Tetragonal HoAs2O4I from first principles

This crystal was derived from HoBi2O4I (P4/mmm) by replacing Bi by As.

Method
The geometry is from PBEsol (VASP, 520 eV cutoff) under symmetry constraints. Values from the machine-learned potential MACE-MPA-0 and r2SCAN (VASP) follow a separate relaxation.

Computing times, on virtual CPUs of a shared Intel Xeon server
Method | k-points | One run
PBEsol (VASP) | 10×10×4 | 4.5 min on 16 CPUs
r2SCAN (VASP) | 10×10×4 | 13 min on 16 CPUs
mBEEF (VASP) | 10×10×4 | 46 min on 2 CPUs
HSE06 (VASP) | 6×6×2 | 33 min on 16 CPUs
MACE-MPA-0 | n/a | under 1 s on 1 CPU
One run is the wall time to compute the 8-atom cell from scratch, at fixed geometry with those k-points, plus any analysis of its bands, orbitals and charges, which differs between methods.

A machine-learned potential finds that this structure, once disturbed, distorts and gains at least 175 meV per atom. PBEsol often misses the gap of magnetic compounds like this one. The formation energy's elemental references include the I2 molecule. PBEsol: Without U the 4f levels lie too near the Fermi level. r2SCAN: Without U the 4f levels lie too near the Fermi level. The density of states is a broadened average over interpolated bands, and can be 20% or more from the value at the Fermi level itself. The spins were started parallel, and another order may lie lower.

Properties
Property | Method and value
Formation energy (eV/atom) | PBEsol gives −1.763, MACE-MPA-0 gives −1.744, r2SCAN gives −1.823
Spin moment per atom (μB) | PBEsol gives 0.50, r2SCAN gives 0.50
Volume per atom (Å³) | PBEsol gives 15.03, MACE-MPA-0 gives 15.07, r2SCAN gives 15.49
Density of states at E_F (states/eV per atom) | PBEsol gives 0.27, r2SCAN gives 0.05

It has no band gap in PBEsol, and the states at the Fermi level are mainly Ho f.

Stability
At 0 K, MACE-MPA-0 finds it unstable, with imaginary vibration at the zone centre (down to 229i cm⁻¹).

Structure
The crystal is tetragonal (P4/mmm). Its primitive cell in POSCAR format:
HoAs2O4I
1.0
3.6687 0 0
0 3.6687 0
0 0 8.9333
O I Ho As
4 1 1 2
Direct
0 0.5 0.1585
0 0.5 0.8415
0.5 0 0.1585
0.5 0 0.8415
0 0 0.5
0 0 0
0.5 0.5 0.2592
0.5 0.5 0.7408